Relaxed structures: Hf3S2SeTe3

In Hf3S2SeTe3, every Hf atom was replaced by Ge, Zr or Sn. Each began in the structure of Hf3S2SeTe3, and the atoms and the lattice relaxed within its symmetry.

Hf3S2SeTe3 (R3), relaxed in rVV10 (our DFT code):
{"group": "R3", "cell": {"a": 6.672, "c": 19.298}, "sites": [["Hf", "9b", 0.0055, 0.672, 0.9908], ["S", "3a", 0, 0, 0.2563], ["S", "3a", 0, 0, 0.923], ["Se", "3a", 0, 0, 0.5806], ["Te", "9b", 0.0009, 0.3307, 0.7559]]}

Hf3S2SeTe3 (R3), relaxed in r2SCAN+rVV10 (our DFT code):
{"group": "R3", "cell": {"a": 6.615, "c": 19.306}, "sites": [["Hf", "9b", 0.005, 0.6715, 0.9912], ["S", "3a", 0, 0, 0.2576], ["S", "3a", 0, 0, 0.9243], ["Se", "3a", 0, 0, 0.5823], ["Te", "9b", 0.0006, 0.3309, 0.7541]]}

Hf3S2SeTe3 (R3), relaxed in rev-vdW-DF2 (CP2K):
{"group": "R3", "cell": {"a": 6.601, "c": 19.254}, "sites": [["Hf", "9b", 0.0053, 0.6717, 0.9912], ["S", "3a", 0, 0, 0.256], ["S", "3a", 0, 0, 0.9228], ["Se", "3a", 0, 0, 0.5805], ["Te", "9b", 0.001, 0.3311, 0.7556]]}

Ge3S2SeTe3 (R3), unstable to distortion according to a learned potential, relaxed in r2SCAN+rVV10 (our DFT code):
{"group": "R3", "cell": {"a": 6.106, "c": 21.2}, "sites": [["Ge", "9b", 0.002, 0.6731, 0.6481], ["S", "3a", 0, 0, 0.2575], ["S", "3a", 0, 0, 0.9224], ["Se", "3a", 0, 0, 0.5715], ["Te", "9b", 0.0706, 0.3334, 0.1014]]}

Zr3S2SeTe3 (R3), relaxed in r2SCAN+rVV10 (our DFT code):
{"group": "R3", "cell": {"a": 6.669, "c": 19.263}, "sites": [["S", "3a", 0, 0, 0.2569], ["S", "3a", 0, 0, 0.9236], ["Se", "3a", 0, 0, 0.5816], ["Te", "9b", 0.0007, 0.3308, 0.7552], ["Zr", "9b", 0.0049, 0.6714, 0.9907]]}

Sn3S2SeTe3 (R3), relaxed in r2SCAN+rVV10 (our DFT code):
{"group": "R3", "cell": {"a": 6.789, "c": 19.115}, "sites": [["S", "3a", 0, 0, 0.2535], ["S", "3a", 0, 0, 0.92], ["Se", "3a", 0, 0, 0.5793], ["Sn", "9b", 0.0049, 0.6713, 0.9942], ["Te", "9b", 0.0011, 0.332, 0.7549]]}

Sn3S2SeTe3 (R3), relaxed in rev-vdW-DF2 (CP2K) (doubtful: it relaxed to a cell whose proportions differ from the given one's by over 8%):
{"group": "R3", "cell": {"a": 7.104, "c": 17.372}, "sites": [["S", "3a", 0, 0, 0.0894], ["S", "3a", 0, 0, 0.7565], ["Se", "3a", 0, 0, 0.4321], ["Sn", "9b", 0.002, 0.6606, 0.3384], ["Te", "9b", 0.0044, 0.335, 0.9022]]}

Ge3S2SeTe3 (R3), held on the lattice of Hf3S2SeTe3, relaxed in rVV10 (our DFT code):
{"group": "R3", "cell": {"a": 6.672, "c": 19.298}, "sites": [["Ge", "9b", 0.0132, 0.6404, 0.3067], ["S", "3a", 0, 0, 0.2952], ["S", "3a", 0, 0, 0.9179], ["Se", "3a", 0, 0, 0.5523], ["Te", "9b", 0.1277, 0.3384, 0.7715]]}

Ge3S2SeTe3 (R3), held on the lattice of Hf3S2SeTe3, relaxed in r2SCAN+rVV10 (our DFT code):
{"group": "R3", "cell": {"a": 6.615, "c": 19.307}, "sites": [["Ge", "9b", 0.0351, 0.6946, 0.0256], ["S", "3a", 0, 0, 0.0808], ["S", "3a", 0, 0, 0.7025], ["Se", "3a", 0, 0, 0.4388], ["Te", "9b", 0.0018, 0.465, 0.567]]}
